Crystal record: Rb2Ag2ZrS2Se2 (C2)

The starting structure is a calculated one from the Open Quantum Materials Database.

The geometry is from HSE06 (our DFT code, 420 eV cutoff) under symmetry constraints. Values from the machine-learned potential PET-MAD-S 1.6+D3(BJ), MS2 (VASP) and PBEsol (our DFT code) follow a separate relaxation.

Computing times, on virtual CPUs of a shared AMD EPYC server
Method | k-points | One run
HSE06 (our DFT code) | 4×4×4 | 1.9 min on 2 CPUs
HSE06 (VASP) | 2×2×2 | not given
PBEsol (our DFT code) | 4×4×4 | 36 s on 1 CPU
r2SCAN (our DFT code) | 4×4×4 | 71 s on 1 CPU
MS2 (VASP) | 4×4×4 | not given
MGGAC (VASP) | 4×4×4 | not given
B3PW91 (VASP) | 3×3×2 | not given
PET-MAD-S 1.6+D3(BJ) | n/a | under 1 s on 1 CPU
One run is the wall time to compute the 9-atom cell from scratch, at fixed geometry with those k-points, plus any analysis of its bands, orbitals and charges, which differs between methods. Semilocal runs correct the energies, forces and stresses of HSE06 (VASP) for a coarse k-mesh, and a single run's time leaves them out.

The formation energy's elemental references include the S8 molecule.

data_Rb2Ag2ZrS2Se2
_symmetry_space_group_name_H-M 'C2'
_symmetry_Int_Tables_number 5
_cell_length_a 6.225
_cell_length_b 13.894
_cell_length_c 6.202
_cell_angle_alpha 90
_cell_angle_beta 91.29
_cell_angle_gamma 90
loop_
_atom_site_label
_atom_site_fract_x
_atom_site_fract_y
_atom_site_fract_z
S1 0.2174 0.1432 0.7821
Se1 0.2365 0.3549 0.2363
Rb1 0.2501 0.0003 0.2609
Zr1 0 0.2464 0
Ag1 0 0.7438 0
Ag2 0 0.2444 0.5

Property | Method and value
Formation energy (eV/atom) | HSE06 gives −1.142, PET-MAD-S 1.6+D3(BJ) gives −1.200, MS2 gives −1.047, PBEsol gives −1.010
Mean static permittivity | PBEsol gives 9.8
Bulk modulus (GPa) | PET-MAD-S 1.6+D3(BJ) gives 26, PBEsol gives 26
Mean electronic permittivity | PBEsol gives 5.18
Shear modulus (GPa) | PET-MAD-S 1.6+D3(BJ) gives 13, PBEsol gives 13

At 0 K, PBEsol finds no imaginary vibration at the zone centre.